Relaxed structures: VPt

A uniaxial stress strained VPt along [100]. Positive strain is tensile. The atoms and the rest of the lattice relaxed, so that the only stress is the imposed one.

VPt (Pmma), relaxed in r2SCAN (VASP):
{"group": "Pmma", "cell": {"a": 4.382, "b": 2.683, "c": 4.781}, "sites": [["Pt", "2f", 0.25, 0.5, 0.3196], ["V", "2e", 0.25, 0, 0.8295]]}

VPt (Pmma), relaxed in TM (VASP):
{"group": "Pmma", "cell": {"a": 4.376, "b": 2.673, "c": 4.761}, "sites": [["Pt", "2f", 0.25, 0.5, 0.3218], ["V", "2e", 0.25, 0, 0.8297]]}

VPt (Pmma), +1.2% uniaxial strain along [100], relaxed in r2SCAN (VASP):
{"group": "Pmma", "cell": {"a": 4.435, "b": 2.678, "c": 4.759}, "sites": [["Pt", "2f", 0.25, 0.5, 0.3196], ["V", "2e", 0.25, 0, 0.8282]]}

VPt (Pmma), +1.2% uniaxial strain along [100], relaxed in PBEsol (GPAW):
{"group": "Pmma", "cell": {"a": 4.413, "b": 2.667, "c": 4.734}, "sites": [["Pt", "2f", 0.25, 0.5, 0.3209], ["V", "2e", 0.25, 0, 0.8286]]}

VPt (Pmma), +1.2% uniaxial strain along [100], relaxed in TM (VASP):
{"group": "Pmma", "cell": {"a": 4.43, "b": 2.668, "c": 4.743}, "sites": [["Pt", "2f", 0.25, 0.5, 0.322], ["V", "2e", 0.25, 0, 0.8293]]}

VPt (Pmma), +1.2% uniaxial strain along [100], relaxed in LDA (SIESTA):
{"group": "Pmma", "cell": {"a": 4.376, "b": 2.651, "c": 4.692}, "sites": [["Pt", "2f", 0.25, 0.5, 0.3203], ["V", "2e", 0.25, 0, 0.8288]]}

VPt (Pmma), +2.4% uniaxial strain along [100], relaxed in r2SCAN (VASP):
{"group": "Pmma", "cell": {"a": 4.487, "b": 2.674, "c": 4.739}, "sites": [["Pt", "2f", 0.25, 0.5, 0.3196], ["V", "2e", 0.25, 0, 0.8269]]}

VPt (Pmma), +2.4% uniaxial strain along [100], relaxed in PBEsol (GPAW):
{"group": "Pmma", "cell": {"a": 4.465, "b": 2.663, "c": 4.716}, "sites": [["Pt", "2f", 0.25, 0.5, 0.3209], ["V", "2e", 0.25, 0, 0.8275]]}

VPt (Pmma), +2.4% uniaxial strain along [100], relaxed in TM (VASP):
{"group": "Pmma", "cell": {"a": 4.482, "b": 2.665, "c": 4.718}, "sites": [["Pt", "2f", 0.25, 0.5, 0.3218], ["V", "2e", 0.25, 0, 0.8273]]}

VPt (Pmma), +2.4% uniaxial strain along [100], relaxed in LDA (SIESTA):
{"group": "Pmma", "cell": {"a": 4.428, "b": 2.646, "c": 4.673}, "sites": [["Pt", "2f", 0.25, 0.5, 0.3203], ["V", "2e", 0.25, 0, 0.8275]]}

VPt (Pmma), +3.6% uniaxial strain along [100], relaxed in r2SCAN (VASP):
{"group": "Pmma", "cell": {"a": 4.54, "b": 2.67, "c": 4.721}, "sites": [["Pt", "2f", 0.25, 0.5, 0.3196], ["V", "2e", 0.25, 0, 0.8257]]}

VPt (Pmma), +3.6% uniaxial strain along [100], relaxed in PBEsol (GPAW):
{"group": "Pmma", "cell": {"a": 4.517, "b": 2.659, "c": 4.699}, "sites": [["Pt", "2f", 0.25, 0.5, 0.3209], ["V", "2e", 0.25, 0, 0.8264]]}

VPt (Pmma), +3.6% uniaxial strain along [100], relaxed in TM (VASP):
{"group": "Pmma", "cell": {"a": 4.535, "b": 2.661, "c": 4.702}, "sites": [["Pt", "2f", 0.25, 0.5, 0.3218], ["V", "2e", 0.25, 0, 0.8266]]}

VPt (Pmma), +3.6% uniaxial strain along [100], relaxed in LDA (SIESTA):
{"group": "Pmma", "cell": {"a": 4.479, "b": 2.642, "c": 4.657}, "sites": [["Pt", "2f", 0.25, 0.5, 0.3203], ["V", "2e", 0.25, 0, 0.8264]]}

VPt (Pmma), +3.6% uniaxial strain along [100], other dimensions held, relaxed in r2SCAN (VASP):
{"group": "Pmma", "cell": {"a": 4.54, "b": 2.683, "c": 4.781}, "sites": [["Pt", "2f", 0.25, 0.5, 0.3193], ["V", "2e", 0.25, 0, 0.8262]]}

VPt (Pmma), +3.6% uniaxial strain along [100], other dimensions held, relaxed in PBEsol (GPAW):
{"group": "Pmma", "cell": {"a": 4.517, "b": 2.671, "c": 4.754}, "sites": [["Pt", "2f", 0.25, 0.5, 0.3207], ["V", "2e", 0.25, 0, 0.8268]]}

VPt (Pmma), +3.6% uniaxial strain along [100], other dimensions held, relaxed in TM (VASP):
{"group": "Pmma", "cell": {"a": 4.535, "b": 2.672, "c": 4.761}, "sites": [["Pt", "2f", 0.25, 0.5, 0.3218], ["V", "2e", 0.25, 0, 0.827]]}

VPt (Pmma), +3.6% uniaxial strain along [100], other dimensions held, relaxed in LDA (SIESTA):
{"group": "Pmma", "cell": {"a": 4.479, "b": 2.655, "c": 4.712}, "sites": [["Pt", "2f", 0.25, 0.5, 0.3202], ["V", "2e", 0.25, 0, 0.827]]}
